Relaxed structures: Cu3Bi2PS6

In Cu3Bi2PS6, every Cu atom was replaced by Li, Na, K or Au. Each began in the structure of Cu3Bi2PS6, and the atoms and the lattice relaxed within its symmetry.

Cu3Bi2PS6 (P-3m1), unstable to distortion according to a learned potential, relaxed in PBE (GPAW):
{"group": "P-3m1", "cell": {"a": 3.774, "c": 18.015}, "sites": [["Bi", "2d", "1/3", "2/3", 0.6755], ["Cu", "1b", 0, 0, 0.5], ["Cu", "2d", "1/3", "2/3", 0.1464], ["P", "1a", 0, 0, 0], ["S", "2c", 0, 0, 0.2228], ["S", "2d", "1/3", "2/3", 0.4262], ["S", "2d", "1/3", "2/3", 0.9251]]}

Au3Bi2PS6 (P-3m1), unstable to distortion according to a learned potential, relaxed in PBE (GPAW):
{"group": "P-3m1", "cell": {"a": 3.914, "c": 18.606}, "sites": [["Au", "1b", 0, 0, 0.5], ["Au", "2d", "1/3", "2/3", 0.1458], ["Bi", "2d", "1/3", "2/3", 0.6753], ["P", "1a", 0, 0, 0], ["S", "2c", 0, 0, 0.2315], ["S", "2d", "1/3", "2/3", 0.4186], ["S", "2d", "1/3", "2/3", 0.9297]]}

Na3Bi2PS6 (P-3m1), held on the lattice of Cu3Bi2PS6, relaxed in PBE (GPAW):
{"group": "P-3m1", "cell": {"a": 3.774, "c": 18.015}, "sites": [["Bi", "2d", "1/3", "2/3", 0.6744], ["Na", "1b", 0, 0, 0.5], ["Na", "2d", "1/3", "2/3", 0.1514], ["P", "1a", 0, 0, 0], ["S", "2c", 0, 0, 0.2345], ["S", "2d", "1/3", "2/3", 0.4168], ["S", "2d", "1/3", "2/3", 0.9336]]}
